Relaxed structures: MgSe

A uniaxial stress strained MgSe along [1-100]. Positive strain is tensile. The atoms and the rest of the lattice relaxed, so that the only stress is the imposed one.

MgSe (R3m), -1.6% uniaxial strain along [1-100], relaxed in r2SCAN (VASP):
{"group": "Cm", "cell": {"a": 7.175, "b": 4.242, "c": 10.556, "beta": 103.34}, "sites": [["Mg", "2a", 0.2238, 0, 0.6662], ["Mg", "2a", 0.4441, 0, 0.3335], ["Mg", "2a", 0.4979, 0.5, 0.0006], ["Se", "2a", 0.0327, 0.5, 0.584], ["Se", "2a", 0.0793, 0, 0.251], ["Se", "2a", 0.3063, 0, 0.917]]}

MgSe (R3m), -1.6% uniaxial strain along [1-100], relaxed in PBEsol (VASP):
{"group": "Cm", "cell": {"a": 7.177, "b": 4.244, "c": 10.538, "beta": 103.37}, "sites": [["Mg", "2a", 0.0021, 0, 0.9995], ["Mg", "2a", 0.0563, 0.5, 0.6667], ["Mg", "2a", 0.276, 0.5, 0.334], ["Se", "2a", 0.1936, 0.5, 0.0828], ["Se", "2a", 0.421, 0.5, 0.7488], ["Se", "2a", 0.4669, 0, 0.4159]]}

MgSe (R3m), -0.8% uniaxial strain along [1-100], relaxed in r2SCAN (VASP):
{"group": "Cm", "cell": {"a": 7.233, "b": 4.225, "c": 10.539, "beta": 103.34}, "sites": [["Mg", "2a", 0.2228, 0, 0.6659], ["Mg", "2a", 0.4442, 0, 0.3333], ["Mg", "2a", 0.499, 0.5, 0.0004], ["Se", "2a", 0.0303, 0.5, 0.5842], ["Se", "2a", 0.0816, 0, 0.2512], ["Se", "2a", 0.3061, 0, 0.9173]]}

MgSe (R3m), -0.8% uniaxial strain along [1-100], relaxed in PBEsol (VASP):
{"group": "Cm", "cell": {"a": 7.236, "b": 4.227, "c": 10.52, "beta": 103.37}, "sites": [["Mg", "2a", 0.001, 0, 0.9997], ["Mg", "2a", 0.056, 0.5, 0.6669], ["Mg", "2a", 0.2772, 0.5, 0.3343], ["Se", "2a", 0.1938, 0.5, 0.0826], ["Se", "2a", 0.4184, 0.5, 0.7485], ["Se", "2a", 0.4695, 0, 0.4157]]}

MgSe (R3m), +0.8% uniaxial strain along [1-100], relaxed in r2SCAN (VASP):
{"group": "Cm", "cell": {"a": 7.35, "b": 4.195, "c": 10.502, "beta": 103.38}, "sites": [["Mg", "2a", 0.0556, 0.5, 0.6672], ["Mg", "2a", 0.2789, 0.5, 0.3346], ["Mg", "2a", 0.499, 0.5, 0.0001], ["Se", "2a", 0.1943, 0.5, 0.0822], ["Se", "2a", 0.4142, 0.5, 0.7482], ["Se", "2a", 0.4738, 0, 0.4153]]}

MgSe (R3m), +0.8% uniaxial strain along [1-100], relaxed in PBEsol (VASP):
{"group": "Cm", "cell": {"a": 7.352, "b": 4.196, "c": 10.478, "beta": 103.41}, "sites": [["Mg", "2a", 0.0555, 0.5, 0.6675], ["Mg", "2a", 0.2792, 0.5, 0.335], ["Mg", "2a", 0.4991, 0.5, 0.0003], ["Se", "2a", 0.1944, 0.5, 0.082], ["Se", "2a", 0.4138, 0.5, 0.7479], ["Se", "2a", 0.474, 0, 0.4151]]}

MgSe (R3m), +1.6% uniaxial strain along [1-100], relaxed in r2SCAN (VASP):
{"group": "Cm", "cell": {"a": 7.408, "b": 4.181, "c": 10.481, "beta": 103.42}, "sites": [["Mg", "2a", 0.0556, 0.5, 0.6675], ["Mg", "2a", 0.2798, 0.5, 0.3349], ["Mg", "2a", 0.4981, 0.5, 0.0004], ["Se", "2a", 0.1945, 0.5, 0.0819], ["Se", "2a", 0.4123, 0.5, 0.7479], ["Se", "2a", 0.4757, 0, 0.415]]}

MgSe (R3m), +1.6% uniaxial strain along [1-100], relaxed in PBEsol (VASP):
{"group": "Cm", "cell": {"a": 7.411, "b": 4.182, "c": 10.454, "beta": 103.45}, "sites": [["Mg", "2a", 0.0555, 0.5, 0.6678], ["Mg", "2a", 0.2801, 0.5, 0.3353], ["Mg", "2a", 0.4981, 0.5, 0.0005], ["Se", "2a", 0.1945, 0.5, 0.0817], ["Se", "2a", 0.4118, 0.5, 0.7475], ["Se", "2a", 0.476, 0, 0.4148]]}

MgSe (R3m), +1.6% uniaxial strain along [1-100], other dimensions held, relaxed in r2SCAN (VASP):
{"group": "Cm", "cell": {"a": 7.408, "b": 4.21, "c": 10.531, "beta": 103.56}, "sites": [["Mg", "2a", 0.0555, 0.5, 0.6675], ["Mg", "2a", 0.2792, 0.5, 0.3349], ["Mg", "2a", 0.4986, 0.5, 0.0003], ["Se", "2a", 0.1945, 0.5, 0.082], ["Se", "2a", 0.4135, 0.5, 0.748], ["Se", "2a", 0.4747, 0, 0.4151]]}

MgSe (R3m), +1.6% uniaxial strain along [1-100], other dimensions held, relaxed in PBEsol (VASP):
{"group": "Cm", "cell": {"a": 7.411, "b": 4.211, "c": 10.509, "beta": 103.6}, "sites": [["Mg", "2a", 0.0014, 0, 0.9996], ["Mg", "2a", 0.2206, 0, 0.6648], ["Mg", "2a", 0.4445, 0, 0.3322], ["Se", "2a", 0.0253, 0.5, 0.5851], ["Se", "2a", 0.0868, 0, 0.2524], ["Se", "2a", 0.3055, 0, 0.9182]]}
